Orthorhombic Mo4Pt3Ir from first principles

This crystal was derived from Mo4Pt3Ag (Cmm2; itself made from MoPt by substitution) by replacing Ag by Ir.

Our DFT code relaxed the cell in r2SCAN, with our DFT code's soft PAW datasets, plane waves to 500 eV, Gaussian smearing of 0.1 eV. A copy was also relaxed with PBEsol (our DFT code).

Computing times, on virtual CPUs of a shared AMD EPYC server
Method | k-points | One run
r2SCAN (our DFT code) | 8×8×8 | 2.3 min on 1 CPU
PBEsol (our DFT code) | 8×8×8 | 81 s on 1 CPU
OFR2 (VASP) | 8×8×8 | not given
r2SCAN+rVV10 (VASP) | 8×8×8 | not given
HSE06 (our DFT code) | 7×7×7 | 87 s on 8 CPUs
sX-LDA (VASP) | 6×6×6 | not given
One run is the wall time to compute the 8-atom cell from scratch, at fixed geometry with those k-points, plus any analysis of its bands, orbitals and charges, which differs between methods. sX-LDA (VASP) takes its exact exchange from every second k-point along each axis.

The resistivity is only the part that phonons cause in a perfect, ordered crystal, by the Boltzmann equation with harmonic phonons and no thermal expansion. In tests, half of 74 compounds measured 1.1 to 2 times r2SCAN's value, or 1.2 to 2.1 times PBEsol's, in part from their defects. A quarter measured more, carbides often several times as much, and a few about a third less than was computed. Spin-orbit coupling is left out, and can matter with Ir or Pt: in tests with Ta, W, Re, Ir and Pt, leaving it out put the resistivity 4 to 36% low. The mean over directions is the inverse of the mean conductivity, and is near a polycrystal's value.

data_Mo4Pt3Ir
_symmetry_space_group_name_H-M 'Cmm2'
_symmetry_Int_Tables_number 35
_cell_length_a 5.473
_cell_length_b 8.918
_cell_length_c 4.919
_cell_angle_alpha 90
_cell_angle_beta 90
_cell_angle_gamma 90
loop_
_atom_site_label
_atom_site_fract_x
_atom_site_fract_y
_atom_site_fract_z
Mo1 0.2544 0 0.1647
Mo2 0.25 0.25 0.8349
Ir1 0 0.5 0.669
Pt1 0 0 0.6652
Pt2 0 0.2498 0.3333

Formation energy (eV/atom): r2SCAN gives −0.358, PBEsol gives −0.368
Volume per atom (Å³): r2SCAN gives 15.00, PBEsol gives 14.77
Resistivity from phonons at 300 K (mean over directions), in μΩ cm: r2SCAN gives 15.1, PBEsol gives 14.7
Bulk modulus (GPa): PBEsol gives 315

It has no band gap in r2SCAN, and the states at the Fermi level are mainly Mo d and Pt d. It has none in HSE06 or sX-LDA either.

At 0 K, r2SCAN finds no imaginary vibration in a supercell of 64 atoms.